Relaxed structures: ZnCdIn4S8

In ZnCdIn4S8, one In atom in 8 was replaced by Sn, Hf or Pb. All runs used one cell of 28 atoms, in which the atoms and the lattice relaxed.

ZnCdIn4S8 (I-4m2), relaxed in PBEsol (VASP):
{"group": "I-4m2", "cell": {"a": 7.588, "c": 10.716}, "sites": [["Cd", "2d", 0, 0.5, 0.75], ["In", "8i", 0, 0.2509, 0.1255], ["S", "8i", 0, 0.2316, 0.8841], ["S", "8i", 0, 0.2586, 0.3708], ["Zn", "2b", 0, 0, 0.5]]}

Sn substituting for In in ZnCdIn4S8 (I-4m2), 1 in 8, relaxed in PBEsol (VASP):
28
Lattice="-0.024 -5.3649 -5.3649 0 -5.3868 5.3868 -10.7513 -0.024 -0.024" pbc="T T T"
Zn -5.368 -5.372 -5.372
S -9.531 -6.635 -4.115
S -1.258 -4.131 -4.131
S -4.01 -6.766 -3.979
In -9.42 -4.034 -4.034
S -6.789 -3.984 -3.984
Cd -8.076 -8.058 -2.671
Cd -2.722 -2.695 -2.695
S -4.01 -9.366 -1.379
S -1.419 -6.774 -1.388
S -9.38 -4.049 -1.395
In -6.728 -4.034 -1.35
Sn -9.409 -1.37 -1.37
S -6.717 -1.393 -1.393
In -4.047 -6.73 -1.344
S -9.531 -9.502 -1.249
S -6.633 -6.625 -1.239
S -4.141 -4.137 -1.243
S -1.284 -1.247 -1.247
Zn -0.025 -5.403 -0.016
S -4.141 -6.63 1.25
S -6.627 -4.144 1.242
S -9.38 -6.782 1.337
In -4.03 -4.038 1.349
In -6.728 -6.737 1.353
S -1.395 -3.996 1.391
In -1.363 -1.36 1.351
In -1.363 -4.036 4.027

Hf substituting for In in ZnCdIn4S8 (I-4m2), 1 in 8, relaxed in PBEsol (VASP):
28
Lattice="-0.0146 -5.3882 -5.3882 0 -5.3547 5.3547 -10.6978 -0.0146 -0.0146" pbc="T T T"
Zn -5.337 -5.354 -5.354
S -1.296 -4.177 -4.177
In -9.371 -4.058 -4.058
S -6.697 -3.977 -3.977
Cd -2.669 -2.711 -2.711
S -1.367 -6.764 -1.409
In -4.012 -6.723 -1.368
In -6.701 -4.035 -1.374
S -9.372 -3.924 -1.389
Hf -9.321 -1.377 -1.377
S -6.765 -1.354 -1.354
S -6.623 -6.629 -1.274
S -4.108 -4.13 -1.256
S -1.18 -1.283 -1.283
Zn -0.026 -5.358 -0.004
S -9.424 -1.296 1.14
S -4.108 -6.611 1.225
S -6.617 -4.145 1.21
In -6.701 -6.728 1.32
In -4.025 -4.023 1.332
In -1.35 -1.355 1.338
S -9.372 -6.743 1.431
S -1.386 -3.973 1.382
S -3.98 -1.395 1.384
Cd -8.018 -2.69 2.664
S -3.98 -3.97 3.96
In -1.35 -4.017 4
S -9.424 -4.215 4.059

Pb substituting for In in ZnCdIn4S8 (I-4m2), 1 in 8, relaxed in PBEsol (VASP):
28
Lattice="-0.007 -5.3818 -5.3818 0 -5.3896 5.3896 -10.8017 -0.007 -0.007" pbc="T T T"
Zn -5.36 -5.38 -5.38
S -1.26 -4.129 -4.129
S -4.014 -6.781 -3.976
In -1.39 -6.729 -4.02
S -9.59 -6.614 -4.027
In -9.458 -4.032 -4.032
S -6.804 -3.996 -3.996
Cd -8.072 -8.069 -2.68
Cd -2.739 -2.701 -2.701
S -4.014 -9.365 -1.391
S -1.442 -6.783 -1.393
S -9.387 -4.129 -1.415
In -6.735 -4.045 -1.358
Pb -9.444 -1.359 -1.359
S -6.653 -1.412 -1.412
In -1.39 -9.409 -1.339
In -4.053 -6.735 -1.346
S -9.59 -9.416 -1.224
S -6.627 -6.635 -1.245
S -4.149 -4.147 -1.239
S -1.374 -1.222 -1.222
Zn -0.037 -5.417 -0.027
S -4.149 -6.629 1.243
S -6.651 -4.145 1.245
S -9.387 -6.804 1.26
In -6.735 -6.748 1.344
In -4.044 -4.037 1.353
S -1.4 -3.998 1.392
